Relaxed structures: MgTiF6

In MgTiF6, every Ti atom was replaced by Zr or Hf. Each began in the structure of MgTiF6, and the atoms and the lattice relaxed within its symmetry.

MgTiF6 (R-3), relaxed in PBEsol (our DFT code):
{"group": "R-3", "cell": {"a": 5.442, "c": 13.345}, "sites": [["F", "18f", 0.0104, 0.5191, 0.2474], ["Mg", "3a", 0, 0, 0], ["Ti", "3b", 0, 0, 0.5]]}

MgTiF6 (R-3), relaxed in r2SCAN (our DFT code):
{"group": "R-3", "cell": {"a": 5.426, "c": 13.308}, "sites": [["F", "18f", 0.0096, 0.4815, 0.2476], ["Mg", "3a", 0, 0, 0], ["Ti", "3b", 0, 0, 0.5]]}

MgTiF6 (R-3), relaxed in revPBE0+SOC (our DFT code):
{"group": "R-3", "cell": {"a": 5.486, "c": 13.428}, "sites": [["F", "18f", 0.0121, 0.521, 0.247], ["Mg", "3a", 0, 0, 0], ["Ti", "3b", 0, 0, 0.5]]}

MgZrF6 (R-3), relaxed in PBEsol (our DFT code):
{"group": "R-3", "cell": {"a": 5.648, "c": 13.835}, "sites": [["F", "18f", 0.0017, 0.5072, 0.7496], ["Mg", "3a", 0, 0, 0], ["Zr", "3b", 0, 0, 0.5]]}

MgZrF6 (R-3), relaxed in r2SCAN (our DFT code):
{"group": "R-3", "cell": {"a": 5.634, "c": 13.827}, "sites": [["F", "18f", 0.0028, 0.4838, 0.7493], ["Mg", "3a", 0, 0, 0], ["Zr", "3b", 0, 0, 0.5]]}

MgZrF6 (R-3), relaxed in TM (VASP) (doubtful: it relaxed to a cell whose proportions differ from the given one's by over 8%):
{"group": "R-3", "cell": {"a": 5.103, "c": 14.086}, "sites": [["F", "18f", 0.0061, 0.3721, 0.7493], ["Mg", "3a", 0, 0, 0], ["Zr", "3b", 0, 0, 0.5]]}

MgZrF6 (R-3), relaxed in HSE06 (our DFT code):
{"group": "R-3", "cell": {"a": 5.651, "c": 13.839}, "sites": [["F", "18f", 0.0016, 0.4974, 0.7496], ["Mg", "3a", 0, 0, 0], ["Zr", "3b", 0, 0, 0.5]]}

MgZrF6 (started in R-3), relaxed in revPBE0+SOC (our DFT code):
{"group": "Fm-3m", "cell": {"a": 8.05}, "sites": [["F", "24e", 0, 0, 0.2497], ["Mg", "4a", 0, 0, 0], ["Zr", "4b", 0, 0, 0.5]]}

MgHfF6 (R-3), held on the lattice of MgTiF6, relaxed in PBEsol (our DFT code):
{"group": "R-3", "cell": {"a": 5.442, "c": 13.345}, "sites": [["F", "18f", 0.0014, 0.5871, 0.749], ["Hf", "3b", 0, 0, 0.5], ["Mg", "3a", 0, 0, 0]]}

MgHfF6 (R-3), held on the lattice of MgTiF6, relaxed in r2SCAN (our DFT code):
{"group": "R-3", "cell": {"a": 5.239, "c": 13.344}, "sites": [["F", "18f", 0.0032, 0.383, 0.749], ["Hf", "3b", 0, 0, 0.5], ["Mg", "3a", 0, 0, 0]]}

MgHfF6 (R-3), held on the lattice of MgTiF6, relaxed in TM (VASP) (doubtful: it relaxed to a cell whose proportions differ from the given one's by over 8%):
{"group": "R-3", "cell": {"a": 4.967, "c": 13.52}, "sites": [["F", "18f", 0.0047, 0.3514, 0.7492], ["Hf", "3b", 0, 0, 0.5], ["Mg", "3a", 0, 0, 0]]}

MgHfF6 (R-3), held on the lattice of MgTiF6, relaxed in HSE06 (our DFT code):
{"group": "R-3", "cell": {"a": 5.439, "c": 13.333}, "sites": [["F", "18f", 0.0021, 0.4149, 0.749], ["Hf", "3b", 0, 0, 0.5], ["Mg", "3a", 0, 0, 0]]}

MgHfF6 (R-3), held on the lattice of MgTiF6, relaxed in revPBE0+SOC (our DFT code):
{"group": "R-3", "cell": {"a": 5.484, "c": 13.438}, "sites": [["F", "18f", 0.0011, 0.4185, 0.7492], ["Hf", "3b", 0, 0, 0.5], ["Mg", "3a", 0, 0, 0]]}

MgHfF6 (R-3), held on the lattice of MgTiF6, relaxed in LDA (SIESTA) (doubtful: it relaxed to a cell whose proportions differ from the given one's by over 8%):
{"group": "R-3", "cell": {"a": 4.796, "c": 13.377}, "sites": [["F", "18f", 0.0021, 0.3379, 0.5841], ["Hf", "3b", 0, 0, 0.5], ["Mg", "3a", 0, 0, 0]]}
